Relaxed structures: Sn4PtSe10

One point defect at a time was put into Sn4PtSe10: Pt-on-Sn antisite (site 1 of 2); Se interstitial. The perfect cell has 45 atoms. Its lattice was held, and the atoms relaxed.

A neutral Pt-on-Sn antisite (site 1 of 2) in Sn4PtSe10 (P-3m1), 45-atom cell, relaxed in r2SCAN+rVV10:
{"group": "P31m", "cell": {"a": 6.587, "c": 30.238}, "sites": [["Pt", "1a", 0, 0, 0.3115], ["Pt", "1a", 0, 0, 0.4962], ["Pt", "2b", "1/3", "2/3", 0.4969], ["Se", "3c", 0, 0.3106, 0.3601], ["Se", "3c", 0, 0.3322, 0.5384], ["Se", "3c", 0, 0.3331, 0.7405], ["Se", "3c", 0, 0.3334, 0.9499], ["Se", "3c", 0, 0.3358, 0.1592], ["Se", "3c", 0, 0.6649, 0.455], ["Se", "3c", 0, 0.6663, 0.6355], ["Se", "3c", 0, 0.6667, 0.845], ["Se", "3c", 0, 0.6685, 0.0543], ["Se", "3c", 0, 0.6911, 0.2622], ["Sn", "1a", 0, 0, 0.1074], ["Sn", "1a", 0, 0, 0.6879], ["Sn", "1a", 0, 0, 0.8975], ["Sn", "2b", "1/3", "2/3", 0.1064], ["Sn", "2b", "1/3", "2/3", 0.311], ["Sn", "2b", "1/3", "2/3", 0.6881], ["Sn", "2b", "1/3", "2/3", 0.8974]]}

A neutral Pt-on-Sn antisite (site 1 of 2) in Sn4PtSe10 (P-3m1), 45-atom cell, relaxed in rVV10:
{"group": "P31m", "cell": {"a": 6.788, "c": 29.067}, "sites": [["Pt", "1a", 0, 0, 0.313], ["Pt", "1a", 0, 0, 0.4962], ["Pt", "2b", "1/3", "2/3", 0.4968], ["Se", "3c", 0, 0.3102, 0.3641], ["Se", "3c", 0, 0.3327, 0.5404], ["Se", "3c", 0, 0.3329, 0.7419], ["Se", "3c", 0, 0.3339, 0.9526], ["Se", "3c", 0, 0.3391, 0.1638], ["Se", "3c", 0, 0.6651, 0.453], ["Se", "3c", 0, 0.6661, 0.6302], ["Se", "3c", 0, 0.667, 0.8411], ["Se", "3c", 0, 0.6709, 0.0524], ["Se", "3c", 0, 0.6933, 0.2606], ["Sn", "1a", 0, 0, 0.1096], ["Sn", "1a", 0, 0, 0.6861], ["Sn", "1a", 0, 0, 0.8969], ["Sn", "2b", "1/3", "2/3", 0.1071], ["Sn", "2b", "1/3", "2/3", 0.3117], ["Sn", "2b", "1/3", "2/3", 0.6865], ["Sn", "2b", "1/3", "2/3", 0.8968]]}

A neutral Se interstitial in Sn4PtSe10 (P-3m1), 45-atom cell, relaxed in r2SCAN+rVV10 (doubtful: the cells may differ in a second way, such as a distortion that only some of them made, so their differences needn't come from the stated change):
46
Lattice="0 -6.5869 0 -5.7044 3.2934 0 0 0 -30.2376" pbc="T T T"
Se -5.686 -1.105 -28.459
Se -1.913 -1.053 -28.459
Se -3.842 2.19 -28.46
Sn -1.912 -5.475 -26.866
Sn -3.811 -2.187 -26.866
Sn -0.014 -2.187 -26.866
Se -0.011 -6.577 -25.286
Se -1.912 -3.283 -25.3
Se -3.815 0.011 -25.286
Se -1.911 -5.477 -22.25
Se -3.811 -2.185 -22.25
Se -0.01 -2.185 -22.249
Sn -0.009 -6.576 -20.672
Sn -1.911 -3.282 -20.669
Sn -3.812 0.011 -20.672
Se -3.813 -4.381 -19.087
Se -0.008 -4.381 -19.087
Se -1.911 -1.085 -19.087
Se -1.91 -5.477 -16.359
Se -3.811 -2.184 -16.359
Se -0.009 -2.184 -16.359
Pt -0.009 -6.575 -15.105
Pt -1.91 -3.282 -15.104
Pt -3.812 0.012 -15.105
Se -3.812 -4.38 -13.851
Se -0.008 -4.38 -13.851
Se -1.91 -1.086 -13.851
Se -1.908 -5.474 -11.118
Se -3.808 -2.184 -11.118
Se -0.009 -2.184 -11.118
Sn -0.007 -6.574 -9.536
Sn -1.908 -3.28 -9.531
Sn -3.81 0.013 -9.536
Se -3.81 -4.379 -7.951
Se -0.006 -4.379 -7.951
Se -1.908 -1.084 -7.951
Se 0 -6.57 -5.025
Se -3.803 0.017 -5.025
Se -1.902 -3.277 -4.9
Sn -5.67 -1.101 -3.437
Sn -1.901 -1.041 -3.437
Sn -3.838 2.192 -3.438
Se -3.843 -2.157 -1.603
Se -5.664 1.138 -1.606
Se -1.903 1.069 -1.603
Se -1.902 -3.277 -0.505

A neutral Se interstitial in Sn4PtSe10 (P-3m1), 45-atom cell, relaxed in rVV10 (doubtful: the cells may differ in a second way, such as a distortion that only some of them made, so their differences needn't come from the stated change):
46
Lattice="0 -6.7877 0 -5.8783 3.3938 0 0 0 -29.0671" pbc="T T T"
Se -5.843 -1.141 -27.412
Se -1.966 -1.07 -27.412
Se -3.967 2.252 -27.412
Sn -1.966 -5.629 -25.773
Sn -3.913 -2.256 -25.773
Sn -0.018 -2.256 -25.772
Se -0.006 -6.774 -24.167
Se -1.966 -3.38 -24.174
Se -3.925 0.014 -24.167
Se -1.965 -5.641 -21.419
Se -3.923 -2.249 -21.419
Se -0.006 -2.249 -21.419
Sn -0.005 -6.773 -19.818
Sn -1.965 -3.38 -19.815
Sn -3.924 0.014 -19.818
Se -3.926 -4.512 -18.191
Se -0.004 -4.512 -18.191
Se -1.965 -1.115 -18.191
Se -1.967 -5.643 -15.789
Se -3.926 -2.25 -15.789
Se -0.008 -2.25 -15.789
Pt -0.008 -6.775 -14.535
Pt -1.967 -3.381 -14.532
Pt -3.927 0.013 -14.535
Se -3.929 -4.514 -13.279
Se -0.006 -4.514 -13.279
Se -1.967 -1.116 -13.279
Se -1.969 -5.637 -10.87
Se -3.922 -2.254 -10.87
Se -0.016 -2.254 -10.87
Sn -0.01 -6.776 -9.251
Sn -3.929 0.012 -9.251
Sn -1.969 -3.382 -9.23
Se -0.005 -4.516 -7.633
Se -1.969 -1.114 -7.633
Se -3.934 2.271 -7.633
Se -0.007 -6.775 -4.952
Se -3.926 0.013 -4.952
Se -1.967 -3.381 -4.847
Sn -5.859 -1.133 -3.342
Sn -1.966 -1.087 -3.342
Sn -3.954 2.26 -3.342
Se -3.962 -2.229 -1.456
Se -1.966 1.103 -1.456
Se -5.849 1.165 -1.456
Se -1.967 -3.381 -0.345
